Relaxed structures: CoNiSi4

In CoNiSi4, a fraction x of the Ni atoms was replaced by Pt. Every composition used one cell of 12 atoms with 2 of these sites, and the atoms and the lattice relaxed.

CoNiSi4 (C2/m), relaxed in PBE (VASP):
{"group": "C2/m", "cell": {"a": 6.594, "b": 3.795, "c": 6.605, "beta": 109.45}, "sites": [["Co", "2d", 0, 0.5, 0.5], ["Ni", "2a", 0, 0, 0], ["Si", "4i", 0.1233, 0.5, 0.8687], ["Si", "4i", 0.1272, 0, 0.3803]]}

CoPtSi4 (C2/m), relaxed in PBE (VASP):
{"group": "C2/m", "cell": {"a": 6.757, "b": 3.912, "c": 6.945, "beta": 108.75}, "sites": [["Co", "2d", 0, 0.5, 0.5], ["Pt", "2a", 0, 0, 0], ["Si", "4i", 0.1156, 0.5, 0.8468], ["Si", "4i", 0.1307, 0, 0.392]]}
